Relaxed structures: NiCuAl3

Films of NiCuAl3 with (11-20) faces were cut to different thicknesses. Each has the bulk's composition, and bare surfaces. The in-plane lattice was held at the bulk's, and all atoms relaxed.

The (11-20) surface of NiCuAl3 (P3m1), 4.1 Å film, relaxed in PBE (VASP):
10
Lattice="4.9318 0 0 0 7.1083 0 0 0 15.052" pbc="T T F"
Al 4.868 3.509 6.424
Cu 0.73 5.953 6.442
Al 1.758 1.185 6.53
Ni 4.235 1.141 6.598
Al 3.205 5.983 6.603
Al 3.205 2.429 8.449
Al 1.758 4.739 8.522
Ni 4.235 4.695 8.454
Cu 0.73 2.398 8.61
Al 4.868 7.063 8.628

The (11-20) surface of NiCuAl3 (P3m1), 6.2 Å film, relaxed in PBE (VASP):
15
Lattice="4.9318 0 0 0 7.1083 0 0 0 17.104" pbc="T T F"
Al 4.752 3.523 6.431
Al 1.778 1.198 6.453
Cu 0.741 5.919 6.51
Ni 4.253 1.172 6.601
Al 3.217 6.004 6.576
Al 3.216 2.329 8.552
Cu 0.756 2.412 8.552
Al 1.789 4.722 8.552
Ni 4.242 4.682 8.552
Al 4.902 7.09 8.552
Ni 4.253 1.172 10.503
Al 3.217 6.004 10.528
Cu 0.741 5.919 10.594
Al 1.778 1.198 10.651
Al 4.752 3.523 10.673

The (11-20) surface of NiCuAl3 (P3m1), 8.2 Å film, relaxed in PBE (VASP):
20
Lattice="4.9318 0 0 0 7.1083 0 0 0 19.156" pbc="T T F"
Al 4.767 3.528 6.421
Al 1.772 1.198 6.461
Cu 0.734 5.933 6.492
Al 3.224 5.991 6.5
Ni 4.253 1.171 6.585
Al 3.222 2.353 8.526
Al 1.801 4.738 8.485
Al 4.803 7.091 8.544
Cu 0.762 2.384 8.59
Ni 4.253 4.708 8.583
Ni 4.253 1.154 10.573
Al 4.803 3.537 10.612
Cu 0.762 5.938 10.566
Al 3.222 5.907 10.63
Al 1.801 1.184 10.67
Ni 4.253 4.725 12.571
Cu 0.734 2.379 12.664
Al 3.224 2.437 12.656
Al 1.772 4.753 12.695
Al 4.767 7.082 12.735
